Relaxed structures from a DFT study of Ti on Be's site in BeO (P63mc)

They can include metastable forms and reference structures, such as a clean host or a free molecule. Learned potentials proposed many of the starting structures, and made any amorphous part.

A periodic cell (Be111O112Ti, charge -3, atomic moments summing to 0.8 μB), relaxed in r2SCAN:
224
Lattice="-1.3454 11.6517 -4.3705 -9.4179 6.991 4.3705 9.4179 -2.3303 8.741" pbc="T T T"
O -1.348 8.529 -2.717
O -2.701 10.856 -2.671
O -4.066 13.223 -2.681
O 0.012 10.794 -2.601
Be -1.353 10.075 -2.154
Be -2.688 12.435 -2.172
O -0.044 3.452 -0.461
O -1.391 5.518 -0.532
O -2.702 7.789 -0.539
O 0.004 7.783 -0.534
O -4.042 10.092 -0.54
O -1.351 10.092 -0.507
O 1.368 10.087 -0.507
O -5.387 12.427 -0.541
O -2.705 12.42 -0.508
O -6.71 14.732 -0.539
Be -1.394 3.97 0.03
Be -2.714 6.248 -0.005
Be -0.002 6.225 -0.017
Be -1.35 8.547 0
Be 1.358 8.54 0.001
Be -4.052 8.556 0
Be -2.705 10.871 0.014
Be 0.006 10.87 0.003
Be -6.721 13.188 0.001
Be -4.045 13.196 0.009
Be -8.053 15.489 -0.007
Be -5.381 15.531 -0.006
Be -5.391 10.869 0.052
Be -9.317 17.752 0.118
O -4.05 3.891 1.649
O -5.378 6.212 1.645
O -2.7 6.227 1.649
O 0.001 6.217 1.645
O 2.702 6.222 1.649
O -6.704 8.512 1.565
O -4.03 8.549 1.637
O -1.339 8.543 1.646
O 1.351 8.542 1.647
O 4.04 8.549 1.646
O -8.096 10.901 1.598
O -5.275 10.935 1.617
O 0.008 10.871 1.65
O -9.418 13.205 1.648
O -6.719 13.205 1.645
O -4.026 13.227 1.648
O -1.339 13.202 1.639
O -5.38 15.54 1.643
O -1.377 3.904 1.689
O 1.359 3.904 1.699
O -2.664 10.873 1.653
O 2.688 10.876 1.653
O -8.059 15.512 1.66
O 0.007 1.547 1.798
Be 1.365 0.764 2.186
Be -2.707 3.113 2.197
Be -0.004 3.097 2.189
Be 2.713 3.122 2.211
Be -4.052 5.444 2.177
Be -1.355 5.446 2.183
Be 1.354 5.447 2.187
Be 4.057 5.439 2.169
Be -5.415 7.787 2.171
Be -2.702 7.781 2.171
Be 0.003 7.769 2.17
Be 2.709 7.773 2.172
Be -4.067 10.117 2.167
Be -1.343 10.105 2.177
Be 1.349 10.104 2.178
Be 4.061 10.108 2.186
Be -8.063 12.397 2.174
Be -5.376 12.389 2.168
Be -2.692 12.429 2.177
Be 0.001 12.432 2.181
Be -9.418 14.748 2.178
Be -6.716 14.741 2.182
Be -4.033 14.756 2.176
Be -8.054 17.061 2.223
Be -7.308 9.711 2.423
O -2.696 3.107 3.839
O 0.002 3.118 3.848
O 5.386 3.101 3.834
O -6.674 5.337 3.837
O -4.026 5.429 3.826
O -1.344 5.447 3.825
O 1.351 5.447 3.829
O 4.036 5.421 3.823
O 5.35 7.711 3.833
O -5.271 7.77 3.835
O -2.661 7.776 3.814
O 0.009 7.774 3.814
O 2.691 7.765 3.815
O -4.03 10.101 3.835
O -1.345 10.107 3.823
O 1.325 10.103 3.82
O 3.95 10.101 3.838
O -5.379 12.428 3.835
O -2.697 12.428 3.817
O 0.007 12.428 3.816
O -8.039 12.489 3.839
O -6.71 14.77 3.835
O -4.041 14.751 3.818
O 1.367 0.764 3.867
O 4.065 0.766 3.863
O 2.7 3.112 3.857
O 6.409 9.966 3.907
O -6.751 10.075 3.922
Ti -9.285 8.469 3.971
O -7.66 7.528 4.174
Be -2.696 6.223 4.342
Be 0.003 6.22 4.344
Be 2.704 6.218 4.348
Be -1.338 8.558 4.342
Be 1.357 8.554 4.341
Be -5.393 10.869 4.339
Be 4.057 -0.783 4.387
Be 0.003 1.547 4.355
Be 2.703 1.547 4.373
Be 5.408 1.548 4.381
Be -1.346 3.877 4.35
Be 1.347 3.881 4.36
Be 4.044 3.879 4.369
Be -5.381 6.212 4.355
Be 5.38 6.194 4.358
Be 4.035 8.546 4.356
Be 6.655 8.512 4.425
Be -3.992 8.553 4.36
Be -2.697 10.887 4.364
Be -0.009 10.887 4.366
Be 2.657 10.881 4.366
Be 5.287 10.876 4.404
Be -8.079 10.956 4.422
Be -6.705 13.221 4.361
Be -4.03 13.203 4.36
Be -1.347 13.213 4.412
Be -5.363 15.542 4.367
Be -6.58 8.512 4.488
O 6.693 -0.756 5.996
O 2.699 1.552 6.019
O 5.379 1.562 6.025
O -1.347 3.872 5.978
O 1.351 3.875 5.991
O 4.041 3.885 6.011
O 6.719 3.891 6.012
O -5.382 6.211 6.026
O -2.707 6.225 5.975
O 0 6.221 5.973
O 2.708 6.22 5.981
O 5.381 6.208 6.013
O -4.016 8.542 6.024
O 4.042 8.549 6.008
O -1.35 8.556 5.972
O 1.369 8.555 5.969
O -5.369 10.883 6.022
O -2.702 10.856 6.013
O 0.012 10.85 6.008
O 2.683 10.879 6.015
O -1.343 13.081 5.978
O -4.033 13.204 6.008
O 1.346 13.197 6.007
O -2.722 15.549 5.967
O -6.653 8.571 6.138
Be -0.001 3.101 6.541
Be 2.696 3.105 6.545
Be -4.036 5.439 6.546
Be -1.375 5.42 6.474
Be 1.367 5.43 6.494
Be 4.042 5.436 6.545
Be 6.726 5.435 6.548
Be -2.676 7.771 6.54
Be 0.009 7.81 6.472
Be 2.699 7.773 6.541
Be -4.029 10.098 6.548
Be -1.346 10.107 6.539
Be 1.346 10.101 6.546
Be -2.655 12.446 6.53
Be -0.031 12.445 6.532
Be 2.676 12.431 6.549
Be -3.999 14.768 6.542
Be 4.044 0.778 6.554
Be 6.76 0.763 6.551
Be 5.387 3.107 6.551
Be 8.074 3.091 6.55
Be -5.348 7.763 6.593
Be 5.374 7.764 6.571
Be 4.028 10.1 6.568
Be -1.299 15.46 6.794
O -1.406 5.401 8.055
O 1.365 5.429 8.088
O 0.006 7.846 8.053
O 4.027 0.783 8.203
O 6.706 0.792 8.222
O -0.004 3.104 8.17
O 2.698 3.104 8.178
O 5.371 3.118 8.203
O -4.035 5.438 8.194
O 4.042 5.435 8.178
O -2.676 7.768 8.181
O 2.691 7.774 8.17
O -1.348 10.108 8.19
O 1.351 10.109 8.189
O -2.69 12.426 8.201
O 0.001 12.419 8.205
O -1.337 14.79 8.291
Be -0.038 6.241 8.425
Be 2.679 1.562 8.738
Be 5.37 1.563 8.737
Be -1.336 3.886 8.722
Be 1.337 3.886 8.719
Be 4.021 3.893 8.739
Be -2.668 6.209 8.735
Be 2.685 6.223 8.719
Be -1.324 8.541 8.732
Be 1.349 8.54 8.723
Be -2.683 10.878 8.732
Be 0 10.871 8.733
Be -1.345 13.217 8.71
O -0.158 6.31 9.89
O 1.386 3.881 10.306
O -1.375 8.571 10.366
Be 1.04 5.617 10.755
Be 2.657 3.125 10.912
Be -1.189 5.482 10.893
Be 0.041 7.616 10.891

A periodic cell (Be111O112Ti, charge -1, atomic moments summing to 2.3 μB), relaxed in r2SCAN:
224
Lattice="-1.3454 11.6517 -4.3705 -9.4179 6.991 4.3705 9.4179 -2.3303 8.741" pbc="T T T"
O -1.347 8.531 -2.72
O -2.707 10.854 -2.693
O 0.012 10.853 -2.69
O -4.055 13.202 -2.721
Be -1.349 10.1 -2.187
Be -2.681 12.423 -2.171
O -0.002 3.463 -0.614
O -1.388 5.519 -0.531
O -2.701 7.791 -0.533
O 0 7.789 -0.53
O -4.048 10.096 -0.529
O -1.349 10.102 -0.525
O 1.35 10.095 -0.529
O -5.385 12.422 -0.534
O -2.714 12.416 -0.498
O -6.713 14.736 -0.534
Ti -0.002 1.461 -0.214
Be -1.364 3.971 0
Be -0.001 6.241 -0.004
Be -2.713 6.25 0.006
Be -4.041 8.553 -0.003
Be -1.348 8.557 0
Be 1.35 8.553 0.001
Be -5.382 10.874 -0.001
Be -2.699 10.872 0.004
Be 0.001 10.872 0.005
Be 2.687 10.873 -0.004
Be -6.723 13.197 -0.002
Be -4.039 13.199 0.006
Be -8.065 15.512 0.003
Be -5.376 15.527 -0.004
Be -9.468 17.885 0.008
O -6.684 8.562 1.605
O -4.02 8.55 1.646
O -8.05 10.895 1.627
O 2.669 10.879 1.644
O -6.718 13.21 1.647
O -1.349 13.206 1.649
O -5.379 15.534 1.647
O -4.042 3.883 1.65
O -1.355 3.9 1.656
O 1.349 3.898 1.656
O -5.38 6.212 1.656
O -2.697 6.223 1.659
O 0.001 6.22 1.653
O 2.698 6.22 1.66
O -1.341 8.546 1.655
O 1.346 8.544 1.655
O 4.034 8.545 1.656
O -5.375 10.882 1.652
O -2.691 10.871 1.659
O -0.007 10.87 1.659
O -9.42 13.201 1.655
O -4.04 13.209 1.657
O -8.068 15.52 1.66
O -0.001 1.58 1.879
Be 1.334 0.771 2.2
Be -2.69 3.101 2.179
Be -0.003 3.118 2.221
Be 2.684 3.1 2.179
Be -4.036 5.435 2.19
Be -1.348 5.444 2.189
Be 1.348 5.442 2.189
Be 4.036 5.429 2.189
Be -5.355 7.769 2.187
Be -2.683 7.772 2.189
Be 0.002 7.77 2.187
Be 2.691 7.769 2.193
Be -6.724 10.099 2.178
Be -4.034 10.1 2.186
Be -1.348 10.099 2.188
Be 1.334 10.098 2.188
Be 4.006 10.101 2.186
Be -8.061 12.445 2.19
Be -5.379 12.431 2.189
Be -2.692 12.429 2.179
Be -0.005 12.429 2.179
Be -9.419 14.76 2.187
Be -6.722 14.761 2.188
Be -4.04 14.759 2.188
Be -8.07 17.082 2.182
O -7.665 7.607 3.702
O 6.316 9.936 3.7
O 4.038 0.773 3.837
O -2.684 3.101 3.838
O 2.682 3.099 3.837
O 5.374 3.097 3.835
O -6.687 5.362 3.84
O -4.014 5.424 3.836
O -1.339 5.441 3.842
O 1.343 5.437 3.841
O 4.02 5.41 3.838
O 5.345 7.693 3.837
O -5.26 7.762 3.833
O -2.656 7.768 3.84
O 0.003 7.766 3.84
O 2.675 7.755 3.84
O -6.723 10.105 3.832
O -4.029 10.104 3.838
O -1.351 10.096 3.84
O 1.31 10.094 3.84
O 3.912 10.093 3.833
O -5.375 12.433 3.839
O -2.693 12.426 3.831
O -0.005 12.426 3.831
O -8.034 12.509 3.839
O -6.713 14.779 3.841
O -4.04 14.758 3.832
O 1.365 0.763 3.872
O -0.002 3.139 3.88
Be 2.689 1.547 4.376
Be 5.376 1.55 4.369
Be -0.002 1.553 4.352
Be -1.348 3.89 4.383
Be 1.344 3.887 4.383
Be 4.026 3.87 4.369
Be -5.376 6.195 4.36
Be -2.681 6.212 4.371
Be 0.003 6.214 4.376
Be 2.688 6.206 4.372
Be 5.371 6.191 4.37
Be -6.604 8.524 4.361
Be -3.986 8.547 4.374
Be -1.332 8.543 4.374
Be 1.342 8.54 4.373
Be 4.035 8.526 4.36
Be 6.775 8.562 4.376
Be -5.38 10.879 4.37
Be -2.692 10.877 4.369
Be -0.015 10.875 4.37
Be 2.638 10.875 4.377
Be 5.254 10.854 4.363
Be -8.059 10.961 4.37
Be -6.706 13.237 4.378
Be -4.033 13.205 4.371
Be -1.348 13.199 4.363
Be 1.338 13.205 4.371
Be -5.375 15.545 4.375
Be -2.691 15.522 4.359
O 6.68 -0.759 5.975
O 2.688 1.557 6.027
O 5.369 1.557 6.021
O -1.352 3.89 6.033
O 1.349 3.888 6.033
O 4.03 3.878 6.02
O 6.714 3.886 6.018
O -5.375 6.21 6.019
O -2.686 6.215 6.024
O 0 6.213 6.029
O 2.687 6.21 6.025
O 5.373 6.2 6.025
O -6.713 8.542 6.018
O -4.023 8.544 6.025
O -1.339 8.54 6.026
O 1.34 8.539 6.025
O 4.03 8.54 6.016
O -5.381 10.869 6.021
O -2.692 10.864 6.018
O -0.006 10.865 6.019
O 2.673 10.871 6.028
O -4.038 13.188 6.016
O -1.348 13.179 6.002
O 1.343 13.188 6.016
O -2.699 15.496 5.982
Be 6.719 0.776 6.549
Be -0.002 3.104 6.549
Be -4.037 5.436 6.549
Be 2.693 7.767 6.55
Be -1.345 14.739 6.545
Be 4.027 0.777 6.558
Be 2.69 3.105 6.56
Be 5.374 3.108 6.558
Be 8.058 3.124 6.56
Be -1.343 5.439 6.568
Be 1.343 5.438 6.568
Be 4.035 5.431 6.555
Be 6.722 5.441 6.554
Be -5.378 7.762 6.554
Be -2.688 7.767 6.556
Be 0.001 7.761 6.568
Be 5.377 7.761 6.552
Be -4.037 10.093 6.556
Be -1.347 10.094 6.557
Be 1.338 10.093 6.559
Be 4.028 10.091 6.554
Be -2.691 12.417 6.554
Be -0.003 12.418 6.556
Be 2.687 12.421 6.559
Be -4.038 14.739 6.576
O 4.022 0.78 8.209
O 6.717 0.783 8.203
O -0.001 3.099 8.192
O 2.692 3.104 8.204
O 5.372 3.113 8.21
O -4.038 5.438 8.196
O -1.341 5.441 8.222
O 1.338 5.441 8.223
O 4.036 5.432 8.201
O -2.694 7.772 8.197
O -0.001 7.759 8.224
O 2.691 7.771 8.193
O -1.35 10.091 8.203
O 1.344 10.091 8.205
O -2.7 12.395 8.202
O 0.007 12.393 8.206
O -1.346 14.654 8.163
Be 5.373 1.558 8.741
Be 1.343 3.871 8.731
Be 4.029 3.884 8.747
Be -2.704 6.222 8.725
Be 2.702 6.221 8.725
Be -1.354 8.546 8.737
Be 1.353 8.545 8.736
Be -2.7 10.864 8.739
Be -0.001 10.861 8.743
Be -1.346 13.167 8.732
Be -0.002 6.213 8.787
O 1.353 3.846 10.354
O -1.372 8.564 10.369
O -0.001 6.216 10.482
Be 2.692 3.086 10.948
Be -1.45 5.382 10.896
Be 1.446 5.383 10.897
Be -0.002 7.857 10.923

A periodic cell (Be111O112Ti, charge +1, atomic moments summing to 0.9 μB), relaxed in r2SCAN:
224
Lattice="-1.3454 11.6517 -4.3705 -9.4179 6.991 4.3705 9.4179 -2.3303 8.741" pbc="T T T"
O -1.344 8.549 -2.723
O -2.698 10.867 -2.721
O 0.008 10.873 -2.725
O -4.045 13.201 -2.719
Be -1.342 10.094 -2.179
Be -2.723 12.408 -2.134
O 0.027 3.371 -0.602
O -1.364 5.491 -0.536
O -2.692 7.784 -0.536
O 0.004 7.785 -0.536
O -4.036 10.099 -0.533
O -1.344 10.104 -0.535
O 1.348 10.102 -0.535
O -5.378 12.425 -0.532
O -2.699 12.422 -0.515
O -6.712 14.747 -0.536
Ti -0.046 1.526 -0.213
Be -1.38 3.983 0.012
Be -2.702 6.244 0.004
Be 0.007 6.246 0.001
Be -4.031 8.55 0
Be -1.343 8.553 0.002
Be 1.352 8.553 0.002
Be -5.375 10.877 0.002
Be -2.69 10.869 0.013
Be 0.003 10.872 0.01
Be -6.719 13.204 -0.001
Be -4.038 13.206 0.013
Be -1.342 13.204 0.008
Be -8.051 15.508 0.003
Be -9.347 17.784 0.01
O -4.03 3.882 1.65
O -1.341 3.89 1.649
O -4.02 8.549 1.649
O -6.695 8.554 1.631
O -8.048 10.897 1.631
O 2.678 10.877 1.647
O -6.714 13.214 1.648
O -5.374 15.538 1.649
O 1.349 3.889 1.653
O -5.373 6.213 1.653
O -2.686 6.22 1.655
O 0.004 6.218 1.652
O 2.695 6.217 1.656
O -1.338 8.547 1.652
O 1.346 8.546 1.652
O 4.034 8.543 1.654
O -5.372 10.879 1.653
O -2.687 10.875 1.656
O -0.002 10.875 1.654
O -9.414 13.21 1.652
O -4.032 13.207 1.656
O -1.343 13.205 1.653
O -8.064 15.533 1.653
O -0.005 1.549 1.753
Be 1.371 0.76 2.223
Be -2.691 3.11 2.193
Be 0.001 3.135 2.225
Be 2.697 3.107 2.193
Be -4.025 5.437 2.188
Be 1.349 5.45 2.196
Be 4.033 5.429 2.187
Be -1.341 5.452 2.195
Be -5.344 7.767 2.181
Be -2.677 7.773 2.19
Be 0.003 7.772 2.19
Be 2.684 7.766 2.189
Be -6.709 10.108 2.176
Be -4.026 10.101 2.189
Be -1.344 10.098 2.191
Be 1.335 10.097 2.188
Be 4 10.094 2.18
Be -5.374 12.433 2.187
Be -2.686 12.429 2.188
Be 0.001 12.428 2.188
Be -8.054 12.46 2.181
Be -9.412 14.766 2.186
Be -6.715 14.765 2.187
Be -4.034 14.759 2.187
Be -8.057 17.083 2.191
O 4.041 0.778 3.838
O -2.681 3.104 3.838
O 2.688 3.101 3.839
O 5.382 3.106 3.837
O -6.688 5.392 3.834
O -4.017 5.431 3.837
O -1.338 5.436 3.843
O 1.343 5.434 3.844
O 4.024 5.417 3.838
O -7.831 7.658 3.768
O 5.339 7.707 3.834
O -5.313 7.765 3.835
O -2.668 7.767 3.841
O 0.002 7.764 3.842
O 2.675 7.757 3.841
O 6.465 9.946 3.779
O -6.726 10.099 3.837
O -4.029 10.101 3.839
O -1.347 10.097 3.841
O 1.324 10.095 3.839
O 3.963 10.089 3.835
O -5.376 12.431 3.837
O -2.687 12.428 3.838
O 0.001 12.428 3.838
O -8.04 12.489 3.836
O -6.715 14.776 3.837
O -4.036 14.758 3.836
O 1.356 0.771 3.852
O 0.003 3.115 3.856
Be 4.034 -0.774 4.369
Be 2.697 1.552 4.381
Be 5.382 1.557 4.37
Be -4.026 3.88 4.372
Be -1.343 3.888 4.384
Be 1.351 3.885 4.384
Be 4.033 3.873 4.373
Be -5.349 6.203 4.37
Be -2.677 6.215 4.375
Be 0.003 6.214 4.378
Be 2.685 6.205 4.376
Be 5.361 6.175 4.373
Be 6.655 8.427 4.387
Be -6.608 8.544 4.384
Be -3.995 8.547 4.375
Be -1.334 8.545 4.376
Be 1.337 8.541 4.375
Be 4.005 8.524 4.372
Be -5.364 10.883 4.373
Be -2.686 10.877 4.373
Be -0.01 10.875 4.372
Be 2.648 10.874 4.375
Be 5.245 10.869 4.389
Be -8.013 10.978 4.386
Be -6.704 13.237 4.375
Be -4.031 13.201 4.368
Be -1.343 13.2 4.37
Be 1.345 13.203 4.369
Be -5.377 15.543 4.369
Be -2.69 15.517 4.354
O 6.699 -0.771 6.003
O 2.692 1.553 6.026
O 5.381 1.555 6.025
O -1.343 3.888 6.033
O 1.349 3.886 6.033
O 4.036 3.88 6.023
O 6.722 3.893 6.018
O -5.374 6.214 6.02
O -2.682 6.214 6.029
O 0.003 6.213 6.036
O 2.688 6.21 6.03
O 5.376 6.208 6.023
O -6.719 8.542 6.021
O -4.026 8.545 6.025
O -1.338 8.543 6.03
O 1.342 8.542 6.03
O 4.033 8.541 6.02
O -5.382 10.87 6.021
O -2.69 10.873 6.023
O -0.002 10.875 6.023
O 2.685 10.871 6.024
O -4.039 13.191 6.018
O -1.343 13.202 6.025
O 1.353 13.194 6.018
O -2.699 15.507 6.003
Be 6.72 0.783 6.545
Be -4.058 14.728 6.549
Be -1.342 14.746 6.544
Be 4.033 0.777 6.556
Be 0.003 3.104 6.555
Be 2.695 3.104 6.558
Be 5.38 3.111 6.555
Be 8.063 3.138 6.551
Be -4.029 5.436 6.554
Be -1.34 5.439 6.563
Be 1.345 5.437 6.564
Be 4.035 5.43 6.557
Be 6.724 5.443 6.556
Be -5.365 7.764 6.563
Be -2.684 7.77 6.555
Be 0.002 7.765 6.563
Be 2.688 7.765 6.554
Be 5.368 7.755 6.564
Be -4.032 10.097 6.557
Be -1.344 10.1 6.555
Be 1.34 10.098 6.557
Be 4.02 10.09 6.565
Be -2.69 12.422 6.554
Be 0.004 12.423 6.555
Be 2.696 12.421 6.556
O 4.037 0.776 8.208
O 6.747 0.765 8.209
O 0.003 3.103 8.204
O 2.696 3.105 8.207
O 5.385 3.108 8.209
O -4.035 5.441 8.203
O -1.336 5.442 8.237
O 1.341 5.442 8.236
O 4.042 5.435 8.206
O -2.69 7.772 8.204
O 0.003 7.76 8.236
O 2.698 7.77 8.202
O -1.344 10.102 8.205
O 1.348 10.101 8.205
O -2.69 12.427 8.207
O 0.005 12.428 8.208
O -1.344 14.78 8.207
Be 5.373 1.562 8.743
Be 1.35 3.867 8.728
Be 4.039 3.884 8.741
Be -2.705 6.224 8.725
Be 0.003 6.215 8.744
Be 2.71 6.222 8.728
Be -1.355 8.556 8.728
Be 1.362 8.555 8.727
Be -2.692 10.874 8.738
Be 0.002 10.875 8.739
Be -1.341 13.191 8.742
O 1.357 3.859 10.376
O -1.36 8.565 10.376
O -0.002 6.212 10.547
Be -1.445 5.378 10.843
Be 2.714 3.082 10.921
Be 1.449 5.383 10.865
Be 0.006 7.883 10.866

A periodic cell (Be51O52Ti, charge -4), relaxed in r2SCAN:
104
Lattice="6.7271 6.991 0 -2.6908 9.3213 0 4.0363 2.3303 8.741" pbc="T T T"
Be -1.293 8.468 0
Be 1.464 13.208 0
Be 1.387 3.711 0.147
Be -0.442 11.145 0.121
O -0.219 3.632 0.482
O 2.728 6.242 1.643
O 1.346 8.546 1.635
O 4.034 8.571 1.631
O 4.074 13.22 1.649
O 0.011 6.192 1.655
O 5.397 6.22 1.658
O -1.326 8.535 1.66
O 0.008 10.881 1.714
O 2.686 10.88 1.662
O 1.437 13.211 1.685
O 1.55 3.959 1.832
O 6.703 8.523 1.804
Be 6.69 10.176 1.966
Be 2.703 7.789 2.144
Be 1.331 10.109 2.148
Be 2.762 3.109 2.243
Be 1.383 5.448 2.203
Be 4.063 5.434 2.179
Be 0.012 7.761 2.171
Be 5.395 7.8 2.187
Be -1.375 10.142 2.198
Be 2.743 12.426 2.198
Be 4.057 14.776 2.186
Be 3.986 10.098 2.264
O 5.256 10.937 2.269
Be 5.382 12.466 2.276
O 4.035 5.43 3.818
O 1.33 5.466 3.838
O 0.023 7.788 3.811
O 2.686 7.783 3.78
O 5.355 7.786 3.834
O 1.333 10.105 3.822
O 2.724 12.429 3.849
O 4.04 14.79 3.824
O 2.731 3.097 3.881
O 8.084 7.771 3.852
O 3.925 10.035 3.923
O 6.774 10.093 3.938
O 5.39 12.569 3.932
Be 5.375 10.888 4.074
Be 2.67 6.24 4.297
Be 1.343 8.564 4.344
Be 1.338 3.885 4.357
Be 4.05 3.865 4.389
Be 5.398 6.245 4.35
Be 4.028 8.533 4.389
Be 6.737 8.57 4.364
Be -0.004 10.869 4.385
Be 2.669 10.864 4.403
Be 6.736 13.25 4.415
Be 4.05 13.268 4.448
Be 5.398 15.56 4.419
O 2.611 6.307 5.856
O 5.364 6.283 5.911
O 3.999 3.809 5.996
O 4.058 8.548 6.009
O 6.74 8.541 6.031
O 9.422 8.549 6.014
O 1.365 8.58 5.973
O 2.676 10.842 6.012
O 5.36 10.886 6.029
O 8.056 10.898 6.006
O 4.009 13.214 6.043
O 6.736 13.234 6.03
O 5.513 15.599 5.97
Be 3.989 5.484 6.494
Be 8.081 7.721 6.549
Be 2.693 7.819 6.467
Be 4.061 10.101 6.546
Be 6.689 10.114 6.521
Be 9.355 10.092 6.547
Be 8.087 12.434 6.531
Be 6.71 14.783 6.546
Be 5.405 7.742 6.564
Be 1.338 10.104 6.55
Be 2.739 12.398 6.573
Be 5.371 12.442 6.601
Be 6.106 5.224 6.935
O 2.689 7.821 8.081
O 2.87 12.184 8.127
Be 2.818 6.192 8.169
O 5.433 7.744 8.196
O 8.107 7.742 8.217
O 4.07 10.009 8.212
O 9.242 9.96 8.153
O 6.708 10.07 8.197
O 5.502 12.373 8.185
O 8.068 12.432 8.188
O 4.294 14.823 8.229
O 6.821 14.757 8.207
O 8.078 17.069 8.205
Ti 4.115 4.288 8.348
Be 4.076 8.444 8.719
Be 6.743 8.515 8.71
Be 9.413 8.528 8.739
Be 5.38 10.891 8.694
Be 8.042 10.866 8.704
Be 6.73 13.188 8.72
Be 8.124 15.515 8.719

A periodic cell (Be51O52Ti, charge -3, atomic moments summing to 0.9 μB), relaxed in r2SCAN:
104
Lattice="6.7271 6.991 0 -2.6908 9.3213 0 4.0363 2.3303 8.741" pbc="T T T"
Be 3.868 8.532 0.013
Be 0.141 10.87 0.019
Be 5.731 6.41 0.095
Be -1.665 8.702 0.067
O 2.675 6.21 1.641
O 1.346 3.883 1.651
O 4.023 3.864 1.653
O -0.019 6.186 1.651
O 5.359 6.191 1.716
O -1.354 8.508 1.718
O 1.31 8.53 1.651
O 3.993 8.546 1.661
O 0.012 10.871 1.669
O 2.687 10.856 1.662
O 5.371 10.867 1.652
O 4.014 13.161 1.676
O 6.713 8.577 1.79
Be 2.683 3.095 2.193
Be 1.335 5.432 2.169
Be 4.025 5.432 2.157
Be -0.027 7.747 2.176
Be 2.664 7.757 2.176
Be 5.393 7.768 2.165
Be -1.392 10.086 2.163
Be 1.33 10.071 2.194
Be 4.033 10.082 2.186
Be 6.721 10.087 2.192
Be 2.671 12.412 2.195
Be 5.365 12.412 2.185
Be 4.018 14.739 2.192
O 2.68 3.098 3.839
O 1.333 5.43 3.818
O 4.015 5.443 3.814
O -0.021 7.734 3.824
O 8.057 7.743 3.841
O 2.679 7.757 3.811
O 5.359 7.764 3.847
O 1.332 10.069 3.823
O 4.034 10.081 3.821
O 2.665 12.41 3.836
O 5.367 12.409 3.829
O 4.017 14.736 3.841
O 6.715 10.111 3.852
Be 1.335 3.876 4.386
Be 4.021 3.904 4.394
Be 2.671 6.214 4.357
Be 5.373 6.214 4.352
Be 1.322 8.516 4.409
Be 4.017 8.527 4.372
Be 6.717 8.538 4.362
Be -0.018 10.836 4.375
Be 2.669 10.837 4.37
Be 5.365 10.863 4.385
Be 4.017 13.188 4.379
Be 6.713 13.189 4.375
Be 5.371 15.514 4.37
O 4.042 4.033 5.983
O 2.663 6.218 5.982
O 5.408 6.244 5.989
O 1.315 8.402 5.962
O 4.017 8.511 6.008
O 6.704 8.549 6.007
O 9.342 8.488 5.961
O 2.722 10.815 5.952
O 5.354 10.86 6.013
O 8.036 10.88 5.992
O 4.052 13.198 5.982
O 6.709 13.161 6.005
O 5.367 15.493 6.003
Be 4.033 5.546 6.508
Be 2.623 7.782 6.543
Be 8.071 12.404 6.54
Be 4.028 14.725 6.544
Be 6.74 14.746 6.538
Be 8.053 7.725 6.583
Be 5.377 7.779 6.558
Be 9.391 9.96 6.622
Be 3.999 10.059 6.585
Be 6.706 10.095 6.562
Be 2.686 12.294 6.606
Be 5.37 12.41 6.562
Be 1.319 10.661 6.839
O 4.043 5.72 8.127
O 3.165 12.293 8.135
O 6.71 5.404 8.204
O 2.65 7.75 8.205
O 7.938 7.653 8.162
O 5.376 7.786 8.201
O 8.923 9.944 8.153
O 4.032 10.005 8.181
O 6.588 10.096 8.203
O 5.497 12.409 8.212
O 8.09 12.42 8.204
O 6.69 14.69 8.207
O 8.012 16.847 8.214
Ti 4.03 3.707 8.285
Be 5.392 6.257 8.729
Be 4.002 8.538 8.714
Be 6.733 8.532 8.7
Be 5.275 10.842 8.714
Be 6.759 13.182 8.737
Be 9.422 13.232 8.732
Be 8.033 15.444 8.731
Be 5.366 15.532 8.714
